Relaxed structures: Cu5Zn2

The amount of Mn in Cu5Zn2 was varied, by putting it in place of one Zn atom in cells of 28 and 14 atoms. In each cell the atoms and the lattice relaxed.

Mn substituting for Zn in Cu5Zn2 (R-3m), 12.5% Mn, spin-polarized, relaxed in PBE:
{"group": "R3m", "cell": {"a": 5.25, "c": 44.244}, "sites": [["Cu", "3a", 0, 0, 0.07], ["Cu", "3a", 0, 0, 0.3565], ["Cu", "3a", 0, 0, 0.5003], ["Cu", "3a", 0, 0, 0.6436], ["Cu", "3a", 0, 0, 0.9298], ["Cu", "9b", 0.0004, 0.5002, 0.6433], ["Cu", "9b", 0.0009, 0.5005, 0.9301], ["Cu", "9b", 0.1667, 0.3333, 0.4031], ["Cu", "9b", 0.167, 0.3341, 0.69], ["Cu", "9b", 0.1675, 0.3351, 0.8334], ["Mn", "3a", 0, 0, 0.2152], ["Zn", "3a", 0, 0, 0.785], ["Zn", "9b", 0.1668, 0.3336, 0.5484], ["Zn", "9b", 0.167, 0.334, 0.1182]]}

Mn substituting for Zn in Cu5Zn2 (R-3m), 25% Mn, spin-polarized, relaxed in PBE:
14
Lattice="1.308 2.2656 0 -1.308 2.2656 0 1.308 -0.7552 29.5525" pbc="T T T"
Cu 0 1.51 1.033
Cu 1.308 2.266 3.113
Mn 0 3.021 5.233
Cu 0 1.51 7.358
Zn 1.308 2.266 9.525
Cu 0 3.021 11.68
Cu 0 1.51 13.746
Cu 1.308 2.266 15.811
Cu 1.308 0.755 17.876
Zn 0 1.51 20.022
Cu 1.308 2.266 22.17
Zn 1.308 0.755 24.316
Cu 0 1.51 26.46
Cu 1.308 2.266 28.523
